Relaxed structures: TaNbAsP

Biaxial strain was applied to TaNbAsP in the (001) plane. Positive strain is tensile. Indices refer to the conventional cell of the ordered crystal (Pmm2). The atoms and the rest of the lattice relaxed, so that the only stress is the imposed one.

TaNbAsP (Pmm2), relaxed in PBEsol (our DFT code):
{"group": "Pmm2", "cell": {"a": 3.366, "b": 3.378, "c": 11.46}, "sites": [["As", "1c", 0.5, 0, 0.1636], ["As", "1d", 0.5, 0.5, 0.421], ["Nb", "1b", 0, 0.5, 0.2496], ["Nb", "1c", 0.5, 0, 0.75], ["P", "1a", 0, 0, 0.9141], ["P", "1b", 0, 0.5, 0.671], ["Ta", "1a", 0, 0, 0.5088], ["Ta", "1d", 0.5, 0.5, 0.9914]]}

TaNbAsP (Pmm2), relaxed in r2SCAN-L (VASP):
{"group": "Pmm2", "cell": {"a": 3.392, "b": 3.403, "c": 11.638}, "sites": [["As", "1c", 0.5, 0, 0.1631], ["As", "1d", 0.5, 0.5, 0.421], ["Nb", "1b", 0, 0.5, 0.2497], ["Nb", "1c", 0.5, 0, 0.7503], ["P", "1a", 0, 0, 0.914], ["P", "1b", 0, 0.5, 0.6705], ["Ta", "1a", 0, 0, 0.5095], ["Ta", "1d", 0.5, 0.5, 0.9914]]}

TaNbAsP (Pmm2), relaxed in HSE12s (our DFT code):
{"group": "Pmm2", "cell": {"a": 3.365, "b": 3.377, "c": 11.515}, "sites": [["As", "1c", 0.5, 0, 0.1637], ["As", "1d", 0.5, 0.5, 0.4206], ["Nb", "1b", 0, 0.5, 0.2497], ["Nb", "1c", 0.5, 0, 0.7503], ["P", "1a", 0, 0, 0.9137], ["P", "1b", 0, 0.5, 0.6707], ["Ta", "1a", 0, 0, 0.5089], ["Ta", "1d", 0.5, 0.5, 0.9919]]}

TaNbAsP (Pmm2), relaxed in HSE06 (our DFT code):
{"group": "Pmm2", "cell": {"a": 3.369, "b": 3.382, "c": 11.526}, "sites": [["As", "1c", 0.5, 0, 0.1637], ["As", "1d", 0.5, 0.5, 0.4207], ["Nb", "1b", 0, 0.5, 0.2497], ["Nb", "1c", 0.5, 0, 0.7502], ["P", "1a", 0, 0, 0.9137], ["P", "1b", 0, 0.5, 0.6707], ["Ta", "1a", 0, 0, 0.5089], ["Ta", "1d", 0.5, 0.5, 0.9919]]}

TaNbAsP (Pmm2), -1% biaxial strain in the (001) plane, relaxed in r2SCAN (our DFT code):
{"group": "Pmm2", "cell": {"a": 3.351, "b": 3.36, "c": 11.706}, "sites": [["As", "1c", 0.5, 0, 0.1626], ["As", "1d", 0.5, 0.5, 0.4206], ["Nb", "1b", 0, 0.5, 0.2503], ["Nb", "1c", 0.5, 0, 0.7506], ["P", "1a", 0, 0, 0.9137], ["P", "1b", 0, 0.5, 0.67], ["Ta", "1a", 0, 0, 0.5096], ["Ta", "1d", 0.5, 0.5, 0.9921]]}

TaNbAsP (Pmm2), -1% biaxial strain in the (001) plane, relaxed in PBEsol (our DFT code):
{"group": "Pmm2", "cell": {"a": 3.332, "b": 3.344, "c": 11.573}, "sites": [["As", "1c", 0.5, 0, 0.1629], ["As", "1d", 0.5, 0.5, 0.4205], ["Nb", "1b", 0, 0.5, 0.2501], ["Nb", "1c", 0.5, 0, 0.7504], ["P", "1a", 0, 0, 0.9135], ["P", "1b", 0, 0.5, 0.6708], ["Ta", "1a", 0, 0, 0.5096], ["Ta", "1d", 0.5, 0.5, 0.9917]]}

TaNbAsP (Pmm2), -1% biaxial strain in the (001) plane, relaxed in r2SCAN-L (VASP):
{"group": "Pmm2", "cell": {"a": 3.358, "b": 3.369, "c": 11.75}, "sites": [["As", "1c", 0.5, 0, 0.1625], ["As", "1d", 0.5, 0.5, 0.4205], ["Nb", "1b", 0, 0.5, 0.2502], ["Nb", "1c", 0.5, 0, 0.7506], ["P", "1a", 0, 0, 0.9135], ["P", "1b", 0, 0.5, 0.6704], ["Ta", "1a", 0, 0, 0.5101], ["Ta", "1d", 0.5, 0.5, 0.9918]]}

TaNbAsP (Pmm2), -1% biaxial strain in the (001) plane, relaxed in HSE12s (our DFT code):
{"group": "Pmm2", "cell": {"a": 3.331, "b": 3.344, "c": 11.625}, "sites": [["As", "1c", 0.5, 0, 0.1631], ["As", "1d", 0.5, 0.5, 0.4201], ["Nb", "1b", 0, 0.5, 0.2502], ["Nb", "1c", 0.5, 0, 0.7506], ["P", "1a", 0, 0, 0.9132], ["P", "1b", 0, 0.5, 0.6705], ["Ta", "1a", 0, 0, 0.5094], ["Ta", "1d", 0.5, 0.5, 0.9923]]}

TaNbAsP (Pmm2), -1% biaxial strain in the (001) plane, relaxed in HSE06 (our DFT code):
{"group": "Pmm2", "cell": {"a": 3.335, "b": 3.348, "c": 11.636}, "sites": [["As", "1c", 0.5, 0, 0.1631], ["As", "1d", 0.5, 0.5, 0.4202], ["Nb", "1b", 0, 0.5, 0.2502], ["Nb", "1c", 0.5, 0, 0.7506], ["P", "1a", 0, 0, 0.9132], ["P", "1b", 0, 0.5, 0.6705], ["Ta", "1a", 0, 0, 0.5094], ["Ta", "1d", 0.5, 0.5, 0.9923]]}

TaNbAsP (Pmm2), -2% biaxial strain in the (001) plane, relaxed in r2SCAN (our DFT code):
{"group": "Pmm2", "cell": {"a": 3.317, "b": 3.326, "c": 11.826}, "sites": [["As", "1c", 0.5, 0, 0.162], ["As", "1d", 0.5, 0.5, 0.4201], ["Nb", "1b", 0, 0.5, 0.2507], ["Nb", "1c", 0.5, 0, 0.751], ["P", "1a", 0, 0, 0.9131], ["P", "1b", 0, 0.5, 0.6698], ["Ta", "1a", 0, 0, 0.5102], ["Ta", "1d", 0.5, 0.5, 0.9925]]}

TaNbAsP (Pmm2), -2% biaxial strain in the (001) plane, relaxed in PBEsol (our DFT code):
{"group": "Pmm2", "cell": {"a": 3.299, "b": 3.31, "c": 11.696}, "sites": [["As", "1c", 0.5, 0, 0.1622], ["As", "1d", 0.5, 0.5, 0.42], ["Nb", "1b", 0, 0.5, 0.2506], ["Nb", "1c", 0.5, 0, 0.7508], ["P", "1a", 0, 0, 0.9129], ["P", "1b", 0, 0.5, 0.6705], ["Ta", "1a", 0, 0, 0.5103], ["Ta", "1d", 0.5, 0.5, 0.9921]]}

TaNbAsP (Pmm2), -2% biaxial strain in the (001) plane, relaxed in r2SCAN-L (VASP):
{"group": "Pmm2", "cell": {"a": 3.324, "b": 3.335, "c": 11.872}, "sites": [["As", "1c", 0.5, 0, 0.1618], ["As", "1d", 0.5, 0.5, 0.42], ["Nb", "1b", 0, 0.5, 0.2506], ["Nb", "1c", 0.5, 0, 0.751], ["P", "1a", 0, 0, 0.9129], ["P", "1b", 0, 0.5, 0.6701], ["Ta", "1a", 0, 0, 0.5108], ["Ta", "1d", 0.5, 0.5, 0.9922]]}

TaNbAsP (Pmm2), -2% biaxial strain in the (001) plane, relaxed in HSE12s (our DFT code):
{"group": "Pmm2", "cell": {"a": 3.297, "b": 3.31, "c": 11.745}, "sites": [["As", "1c", 0.5, 0, 0.1625], ["As", "1d", 0.5, 0.5, 0.4196], ["Nb", "1b", 0, 0.5, 0.2506], ["Nb", "1c", 0.5, 0, 0.751], ["P", "1a", 0, 0, 0.9128], ["P", "1b", 0, 0.5, 0.6702], ["Ta", "1a", 0, 0, 0.51], ["Ta", "1d", 0.5, 0.5, 0.9928]]}

TaNbAsP (Pmm2), -2% biaxial strain in the (001) plane, relaxed in HSE06 (our DFT code):
{"group": "Pmm2", "cell": {"a": 3.302, "b": 3.314, "c": 11.759}, "sites": [["As", "1c", 0.5, 0, 0.1625], ["As", "1d", 0.5, 0.5, 0.4196], ["Nb", "1b", 0, 0.5, 0.2506], ["Nb", "1c", 0.5, 0, 0.751], ["P", "1a", 0, 0, 0.9128], ["P", "1b", 0, 0.5, 0.6702], ["Ta", "1a", 0, 0, 0.51], ["Ta", "1d", 0.5, 0.5, 0.9928]]}

TaNbAsP (Pmm2), -3% biaxial strain in the (001) plane, relaxed in r2SCAN (our DFT code):
{"group": "Pmm2", "cell": {"a": 3.283, "b": 3.292, "c": 11.954}, "sites": [["As", "1c", 0.5, 0, 0.1613], ["As", "1d", 0.5, 0.5, 0.4195], ["Nb", "1b", 0, 0.5, 0.2512], ["Nb", "1c", 0.5, 0, 0.7514], ["P", "1a", 0, 0, 0.9126], ["P", "1b", 0, 0.5, 0.6695], ["Ta", "1a", 0, 0, 0.5109], ["Ta", "1d", 0.5, 0.5, 0.993]]}

TaNbAsP (Pmm2), -3% biaxial strain in the (001) plane, relaxed in PBEsol (our DFT code):
{"group": "Pmm2", "cell": {"a": 3.265, "b": 3.276, "c": 11.833}, "sites": [["As", "1c", 0.5, 0, 0.1614], ["As", "1d", 0.5, 0.5, 0.4194], ["Nb", "1b", 0, 0.5, 0.2512], ["Nb", "1c", 0.5, 0, 0.7513], ["P", "1a", 0, 0, 0.9123], ["P", "1b", 0, 0.5, 0.6701], ["Ta", "1a", 0, 0, 0.5111], ["Ta", "1d", 0.5, 0.5, 0.9927]]}

TaNbAsP (Pmm2), -3% biaxial strain in the (001) plane, relaxed in r2SCAN-L (VASP):
{"group": "Pmm2", "cell": {"a": 3.29, "b": 3.301, "c": 12.002}, "sites": [["As", "1c", 0.5, 0, 0.1611], ["As", "1d", 0.5, 0.5, 0.4194], ["Nb", "1b", 0, 0.5, 0.2512], ["Nb", "1c", 0.5, 0, 0.7515], ["P", "1a", 0, 0, 0.9124], ["P", "1b", 0, 0.5, 0.6698], ["Ta", "1a", 0, 0, 0.5114], ["Ta", "1d", 0.5, 0.5, 0.9927]]}

TaNbAsP (Pmm2), -3% biaxial strain in the (001) plane, relaxed in HSE12s (our DFT code):
{"group": "Pmm2", "cell": {"a": 3.264, "b": 3.276, "c": 11.874}, "sites": [["As", "1c", 0.5, 0, 0.1618], ["As", "1d", 0.5, 0.5, 0.419], ["Nb", "1b", 0, 0.5, 0.2511], ["Nb", "1c", 0.5, 0, 0.7514], ["P", "1a", 0, 0, 0.9123], ["P", "1b", 0, 0.5, 0.6699], ["Ta", "1a", 0, 0, 0.5106], ["Ta", "1d", 0.5, 0.5, 0.9933]]}

TaNbAsP (Pmm2), -3% biaxial strain in the (001) plane, relaxed in HSE06 (our DFT code):
{"group": "Pmm2", "cell": {"a": 3.268, "b": 3.28, "c": 11.89}, "sites": [["As", "1c", 0.5, 0, 0.1618], ["As", "1d", 0.5, 0.5, 0.419], ["Nb", "1b", 0, 0.5, 0.2511], ["Nb", "1c", 0.5, 0, 0.7514], ["P", "1a", 0, 0, 0.9123], ["P", "1b", 0, 0.5, 0.6699], ["Ta", "1a", 0, 0, 0.5105], ["Ta", "1d", 0.5, 0.5, 0.9933]]}

TaNbAsP (Pmm2), -3% biaxial strain in the (001) plane, other dimensions held, relaxed in r2SCAN (our DFT code):
{"group": "Pmm2", "cell": {"a": 3.283, "b": 3.292, "c": 11.597}, "sites": [["As", "1c", 0.5, 0, 0.1623], ["As", "1d", 0.5, 0.5, 0.42], ["Nb", "1b", 0, 0.5, 0.2506], ["Nb", "1c", 0.5, 0, 0.7508], ["P", "1a", 0, 0, 0.9133], ["P", "1b", 0, 0.5, 0.6702], ["Ta", "1a", 0, 0, 0.5098], ["Ta", "1d", 0.5, 0.5, 0.9924]]}

TaNbAsP (Pmm2), -3% biaxial strain in the (001) plane, other dimensions held, relaxed in PBEsol (our DFT code):
{"group": "Pmm2", "cell": {"a": 3.265, "b": 3.276, "c": 11.46}, "sites": [["As", "1c", 0.5, 0, 0.1625], ["As", "1d", 0.5, 0.5, 0.4199], ["Nb", "1b", 0, 0.5, 0.2504], ["Nb", "1c", 0.5, 0, 0.7506], ["P", "1a", 0, 0, 0.9132], ["P", "1b", 0, 0.5, 0.6709], ["Ta", "1a", 0, 0, 0.5098], ["Ta", "1d", 0.5, 0.5, 0.9921]]}

TaNbAsP (Pmm2), -3% biaxial strain in the (001) plane, other dimensions held, relaxed in r2SCAN-L (VASP):
{"group": "Pmm2", "cell": {"a": 3.29, "b": 3.301, "c": 11.638}, "sites": [["As", "1c", 0.5, 0, 0.1621], ["As", "1d", 0.5, 0.5, 0.4199], ["Nb", "1b", 0, 0.5, 0.2505], ["Nb", "1c", 0.5, 0, 0.7508], ["P", "1a", 0, 0, 0.9131], ["P", "1b", 0, 0.5, 0.6705], ["Ta", "1a", 0, 0, 0.5103], ["Ta", "1d", 0.5, 0.5, 0.9921]]}

TaNbAsP (Pmm2), -3% biaxial strain in the (001) plane, other dimensions held, relaxed in HSE12s (our DFT code):
{"group": "Pmm2", "cell": {"a": 3.264, "b": 3.276, "c": 11.516}, "sites": [["As", "1c", 0.5, 0, 0.1628], ["As", "1d", 0.5, 0.5, 0.4195], ["Nb", "1b", 0, 0.5, 0.2505], ["Nb", "1c", 0.5, 0, 0.7508], ["P", "1a", 0, 0, 0.9129], ["P", "1b", 0, 0.5, 0.6706], ["Ta", "1a", 0, 0, 0.5096], ["Ta", "1d", 0.5, 0.5, 0.9927]]}

TaNbAsP (Pmm2), -3% biaxial strain in the (001) plane, other dimensions held, relaxed in HSE06 (our DFT code):
{"group": "Pmm2", "cell": {"a": 3.268, "b": 3.28, "c": 11.526}, "sites": [["As", "1c", 0.5, 0, 0.1627], ["As", "1d", 0.5, 0.5, 0.4196], ["Nb", "1b", 0, 0.5, 0.2505], ["Nb", "1c", 0.5, 0, 0.7508], ["P", "1a", 0, 0, 0.913], ["P", "1b", 0, 0.5, 0.6706], ["Ta", "1a", 0, 0, 0.5096], ["Ta", "1d", 0.5, 0.5, 0.9927]]}
